Relaxed structures: Mn8Co

In Mn8Co, a fraction x of the Mn atoms was replaced by Cr. Every composition used one cell of 9 atoms with 8 of these sites, and the atoms and the lattice relaxed.

Mn8Co (I4/mmm), not the ground state, relaxed in r2SCAN (doubtful):
{"group": "I4/mmm", "cell": {"a": 7.354, "c": 3.454}, "sites": [["Co", "2a", 0, 0, 0], ["Mn", "8h", 0.1649, 0.1649, 0.5], ["Mn", "8i", 0, 0.3302, 0]]}

Mn7CrCo (Fmm2), relaxed in r2SCAN:
{"group": "Fmm2", "cell": {"a": 3.475, "b": 10.353, "c": 10.504}, "sites": [["Co", "4a", 0, 0, 0.9992], ["Cr", "4a", 0, 0, 0.6638], ["Mn", "4a", 0, 0, 0.3385], ["Mn", "8c", 0, 0.1657, 0.8376], ["Mn", "8c", 0, 0.1665, 0.4965], ["Mn", "8c", 0, 0.17, 0.1651]]}

Mn3Cr5Co (Imm2), spin-polarized, relaxed in r2SCAN (doubtful):
{"group": "Imm2", "cell": {"a": 2.96, "b": 8.744, "c": 8.965}, "sites": [["Co", "2a", 0, 0, 0.0047], ["Cr", "2a", 0, 0, 0.3327], ["Cr", "4d", 0, 0.3318, 0.3397], ["Cr", "4d", 0, 0.3366, 0.9857], ["Mn", "2a", 0, 0, 0.677], ["Mn", "4d", 0, 0.3361, 0.6674]]}

Mn2Cr6Co (Immm), spin-polarized, relaxed in r2SCAN (doubtful):
{"group": "Immm", "cell": {"a": 3.083, "b": 8.789, "c": 8.874}, "sites": [["Co", "2a", 0, 0, 0], ["Cr", "4i", 0, 0, 0.3198], ["Cr", "8l", 0, 0.3414, 0.3385], ["Mn", "4g", 0, 0.3182, 0]]}

Cr8Co (I4/mmm), spin-polarized, relaxed in PBEsol:
{"group": "I4/mmm", "cell": {"a": 8.419, "c": 2.82}, "sites": [["Co", "2a", 0, 0, 0], ["Cr", "8h", 0.1685, 0.1685, 0.5], ["Cr", "8i", 0, 0.3314, 0]]}
